Relaxed structures: Hf3ZrSe7Te

In Hf3ZrSe7Te, one Se atom in 21 (site 5 of 7) was replaced by Cl or Br. All runs used one cell of 36 atoms, in which the atoms and the lattice relaxed.

Cl substituting for Se (site 5 of 7) in Hf3ZrSe7Te (P3m1), 1 in 21, relaxed in r2SCAN+D3(BJ) (VASP):
{"group": "P31m", "cell": {"a": 6.513, "c": 25.163}, "sites": [["Cl", "1a", 0, 0, 0.4419], ["Hf", "3c", 0, 0.3334, 0.2527], ["Hf", "3c", 0, 0.3334, 0.7441], ["Hf", "3c", 0, 0.3515, 0.4993], ["Se", "1a", 0, 0, 0.1914], ["Se", "1a", 0, 0, 0.6825], ["Se", "2b", "1/3", "2/3", 0.1914], ["Se", "2b", "1/3", "2/3", 0.4355], ["Se", "2b", "1/3", "2/3", 0.6824], ["Se", "3c", 0, 0.6667, 0.0702], ["Se", "3c", 0, 0.6667, 0.8055], ["Se", "3c", 0, 0.667, 0.3144], ["Se", "3c", 0, 0.6738, 0.5597], ["Te", "1a", 0, 0, 0.9333], ["Te", "2b", "1/3", "2/3", 0.9333], ["Zr", "3c", 0, "1/3", 0.0093]]}

Cl substituting for Se (site 5 of 7) in Hf3ZrSe7Te (P3m1), 1 in 21, relaxed in rev-vdW-DF2 (VASP):
{"group": "P31m", "cell": {"a": 6.487, "c": 25.046}, "sites": [["Cl", "1a", 0, 0, 0.441], ["Hf", "3c", 0, 0.3334, 0.7443], ["Hf", "3c", 0, 0.3334, 0.2526], ["Hf", "3c", 0, 0.3508, 0.4995], ["Se", "1a", 0, 0, 0.1897], ["Se", "1a", 0, 0, 0.6813], ["Se", "2b", "1/3", "2/3", 0.1897], ["Se", "2b", "1/3", "2/3", 0.4342], ["Se", "2b", "1/3", "2/3", 0.6811], ["Se", "3c", 0, 0.6667, 0.0712], ["Se", "3c", 0, 0.6667, 0.8073], ["Se", "3c", 0, 0.6669, 0.3157], ["Se", "3c", 0, 0.6736, 0.5615], ["Te", "1a", 0, 0, 0.9316], ["Te", "2b", "1/3", "2/3", 0.9316], ["Zr", "3c", 0, 0.3333, 0.009]]}

Br substituting for Se (site 5 of 7) in Hf3ZrSe7Te (P3m1), 1 in 21, relaxed in r2SCAN+D3(BJ) (VASP):
{"group": "P31m", "cell": {"a": 6.523, "c": 25.21}, "sites": [["Br", "1a", 0, 0, 0.436], ["Hf", "3c", 0, 0.3333, 0.252], ["Hf", "3c", 0, 0.3334, 0.7445], ["Hf", "3c", 0, 0.3539, 0.5007], ["Se", "1a", 0, 0, 0.1909], ["Se", "1a", 0, 0, 0.6833], ["Se", "2b", "1/3", "2/3", 0.1909], ["Se", "2b", "1/3", "2/3", 0.4369], ["Se", "2b", "1/3", "2/3", 0.6831], ["Se", "3c", 0, 0.6664, 0.3135], ["Se", "3c", 0, "2/3", 0.0698], ["Se", "3c", 0, 0.6667, 0.8058], ["Se", "3c", 0, 0.6759, 0.5607], ["Te", "1a", 0, 0, 0.9333], ["Te", "2b", "1/3", "2/3", 0.9333], ["Zr", "3c", 0, "1/3", 0.0091]]}

Br substituting for Se (site 5 of 7) in Hf3ZrSe7Te (P3m1), 1 in 21, relaxed in rev-vdW-DF2 (VASP):
{"group": "P31m", "cell": {"a": 6.498, "c": 25.09}, "sites": [["Br", "1a", 0, 0, 0.435], ["Hf", "3c", 0, 0.3333, 0.2518], ["Hf", "3c", 0, 0.3335, 0.7448], ["Hf", "3c", 0, 0.3531, 0.5008], ["Se", "1a", 0, 0, 0.1891], ["Se", "1a", 0, 0, 0.6821], ["Se", "2b", "1/3", "2/3", 0.1891], ["Se", "2b", "1/3", "2/3", 0.4356], ["Se", "2b", "1/3", "2/3", 0.6819], ["Se", "3c", 0, 0.6662, 0.3147], ["Se", "3c", 0, 0.6667, 0.0708], ["Se", "3c", 0, 0.6667, 0.8076], ["Se", "3c", 0, 0.6757, 0.5624], ["Te", "1a", 0, 0, 0.9317], ["Te", "2b", "1/3", "2/3", 0.9317], ["Zr", "3c", 0, "1/3", 0.0088]]}
